TaW3Se5Te3 (P3m1)

This crystal was built from VPt3Se5Te3 (P3m1; itself made from PtSe2 by substitution) by replacing Pt by W, then replacing V by Ta.

Method
We optimised the atoms and lattice with plane-wave rVV10 in our DFT code, keeping the symmetry. We then ran the hybrid HSE06 (our DFT code) on the result. For comparison we relaxed it with r2SCAN+rVV10 (VASP) and LDA (VASP).

Computing times, on virtual CPUs of a shared AMD EPYC server
Method | k-points | One run
rVV10 (our DFT code) | 10×10×1 | 65 s on 1 CPU
LDA (VASP) | 10×10×1 | not given
r2SCAN+rVV10 (VASP) | 10×10×1 | not given
TM (VASP) | 10×10×1 | not given
HSE06 (our DFT code) | 10×10×1 | 2.7 min on 6 CPUs
One run is the wall time to compute the 12-atom cell from scratch, at fixed geometry with those k-points, plus any analysis of its bands, orbitals and charges, which differs between methods.

A machine-learned potential finds that this structure, once disturbed, distorts and gains at least 129 meV per atom. HSE06 tends to make a metal's bands too wide and its moments too large, so a GGA is often nearer to measurement. The density of states is a broadened average over interpolated bands, and can be 20% or more from the value at the Fermi level itself. The geometry comes from the rVV10 functional, which tends to make lattice constants too large, by up to about 3%.

Structure
The crystal is trigonal (P3m1). Its primitive cell in extended XYZ format, in Å:
12
Lattice="3.4947 0 0 -1.7473 3.0265 0 0 0 26.8646" pbc="T T T"
Ta 0 0 13.712
Se 1.747 1.009 4.587
Se 0 2.018 1.586
Se 0 2.018 15.374
Se 1.747 1.009 25.162
Se 0 2.018 22.156
Te 1.747 1.009 11.747
Te 0 2.018 8.14
Te 1.747 1.009 18.607
W 0 0 26.806
W 0 0 6.206
W 0 0 20.536

Properties
Property | rVV10 | HSE06 | r2SCAN+rVV10 | LDA
Formation energy (eV/atom) | −0.149 | n/a | −0.265 | −0.264
Volume per atom (Å³) | 23.68 | n/a | 23.05 | 21.59
Bulk modulus (GPa) | 42 | n/a | n/a | n/a
Density of states within 0.4 eV of E_F (states/eV per atom) | 0.52 | 0.39 | 0.45 | 0.45
Shear modulus (GPa) | 21 | n/a | n/a | n/a

It has no band gap in rVV10, and the states at the Fermi level are mainly W d and Ta d. It has none in HSE06 either.